Relaxed structures: Hf2S3Se

Sheets with different numbers of (100) layers were taken from layered Hf2S3Se, stacked as in the bulk. Indices refer to the conventional cell of the ordered crystal (Cm). On the hexagonal axes of the simpler crystal in which S and Se aren't told apart, (100) is of the type {0001}. Each sheet stands free in vacuum, and its atoms and in-plane lattice relaxed.

A sheet of Hf2S3Se (Cm), 1 layer, relaxed in PBE+D3(BJ) (GPAW):
6
Lattice="6.3054 0 0 0 3.6442 0 0 0 16.07" pbc="T T F"
Se 2.1 0 6.489
S 5.258 1.822 6.687
Hf 6.293 0 8.131
Hf 3.165 1.822 8.141
S 4.195 0 9.574
S 1.058 1.822 9.565

A sheet of Hf2S3Se (Cm), 2 layers, relaxed in PBE+D3(BJ) (GPAW):
12
Lattice="6.2952 0 0 0 3.638 0 0 0 21.9345" pbc="T T F"
Se 2.095 0 6.468
S 5.251 1.819 6.67
Hf 6.285 0 8.116
Hf 3.159 1.819 8.121
S 4.185 0 9.554
S 1.06 1.819 9.551
Se 5.248 1.819 12.381
S 2.099 0 12.56
Hf 0.014 0 14.026
Hf 3.134 1.819 14.007
S 4.201 0 15.446
S 1.045 1.819 15.461
